Relaxed structures: Hf3VO8

A uniaxial stress strained Hf3VO8 along [010]. Positive strain is tensile. Indices refer to the conventional cell of the ordered crystal (C2/m). On the tetragonal axes of the simpler crystal in which Hf and V aren't told apart, [010] is of the type <001>. The atoms and the rest of the lattice relaxed, so that the only stress is the imposed one.

Hf3VO8 (C2/m), +1% uniaxial strain along [010], spin-polarized, relaxed in PBEsol:
{"group": "C2/m", "cell": {"a": 9.421, "b": 6.339, "c": 4.744, "beta": 90.28}, "sites": [["Hf", "2a", 0, 0, 0], ["Hf", "4f", 0.25, 0.25, 0.5], ["O", "4i", 0.1473, 0, 0.3176], ["O", "4i", 0.1487, 0.5, 0.2857], ["O", "8j", 0.0958, 0.2643, 0.8113], ["V", "2b", 0, 0.5, 0]]}

Hf3VO8 (C2/m), +2% uniaxial strain along [010], spin-polarized, relaxed in PBEsol:
{"group": "C2/m", "cell": {"a": 9.39, "b": 6.402, "c": 4.726, "beta": 90.37}, "sites": [["Hf", "2a", 0, 0, 0], ["Hf", "4f", 0.25, 0.25, 0.5], ["O", "4i", 0.1479, 0, 0.3186], ["O", "4i", 0.1483, 0.5, 0.2854], ["O", "8j", 0.0957, 0.2634, 0.8117], ["V", "2b", 0, 0.5, 0]]}

Hf3VO8 (C2/m), +3% uniaxial strain along [010], spin-polarized, relaxed in PBEsol:
{"group": "C2/m", "cell": {"a": 9.36, "b": 6.465, "c": 4.709, "beta": 90.47}, "sites": [["Hf", "2a", 0, 0, 0], ["Hf", "4f", 0.25, 0.25, 0.5], ["O", "4i", 0.1478, 0.5, 0.2851], ["O", "4i", 0.1485, 0, 0.3196], ["O", "8j", 0.0957, 0.2623, 0.812], ["V", "2b", 0, 0.5, 0]]}

Hf3VO8 (C2/m), +3% uniaxial strain along [010], other dimensions held, spin-polarized, relaxed in PBEsol:
{"group": "C2/m", "cell": {"a": 9.452, "b": 6.465, "c": 4.76, "beta": 90.2}, "sites": [["Hf", "2a", 0, 0, 0], ["Hf", "4f", 0.25, 0.25, 0.5], ["O", "4i", 0.1482, 0.5, 0.2854], ["O", "4i", 0.1489, 0, 0.3177], ["O", "8j", 0.0954, 0.2624, 0.8115], ["V", "2b", 0, 0.5, 0]]}
